Computed properties of CaSi6N8 (Imm2)

This crystal was built from SrSi6N8 (Imm2) by replacing Sr by Ca.

How was it computed?
Structure relaxed by PBEsol in the program VASP. Also run on that structure: the hybrid HSE06@PBE (GPAW). Relaxed separately: the machine-learned potential PET-OMat-S.

Computing times, on virtual CPUs of a shared server
Method | k-points | One run
PBEsol (VASP) | 6×6×6 | not given
rSCAN (Quantum ESPRESSO) | 6×6×6 | 4.6 min on 12 CPUs
HSE06@PBE (GPAW) | 3×3×3 | not given
PET-OMat-S | n/a | under 1 s on 1 CPU
One run is the wall time to compute the 15-atom cell from scratch, at fixed geometry with those k-points, plus any analysis of its bands, orbitals and charges, which differs between methods.

The HSE06@PBE k-mesh misses a band edge, which was reached by a step of 0.35 eV along the PBEsol bands.

Where are the atoms?
The crystal is orthorhombic (Imm2). Its primitive cell in fractional coordinates:
a, b, c = 6.546, 6.546, 6.546 Å; α, β, γ = 105.57°, 90.12°, 136.85°
N 0.7681 0.0577 0.2896
N 0.0045 0.3829 0.9835
N 0.5181 0.7035 0.8146
N 0.3994 0.021 0.0165
N 0.7681 0.4784 0.7104
N 0.0045 0.021 0.6216
N 0.3994 0.3829 0.3784
N 0.8888 0.7035 0.1854
Si 0.6863 0.0503 0.0414
Si 0.0089 0.0503 0.364
Si 0.6863 0.6449 0.636
Si 0.0089 0.6449 0.9586
Si 0.2306 0.3577 0.873
Si 0.4847 0.3577 0.127
Ca 0.4187 0.9187 0.5

What does the calculation predict?
Method | Band gap (eV) | Formation energy (eV/atom) | Volume per atom (Å³) | Harmonic-mean electron mass (m_e)
PBEsol | 3.10 | −1.230 | 11.75 | 1.458
HSE06@PBE | 4.48 | n/a | n/a | n/a
PET-OMat-S | n/a | −1.140 | 12.01 | n/a

In PBEsol the gap is indirect; the valence edge is mainly N p; the conduction edge is mainly N p and Si p.

What is known of its stability?
At 0 K, PET-OMat-S finds it unstable, with imaginary vibration at the zone centre (down to 65i cm⁻¹).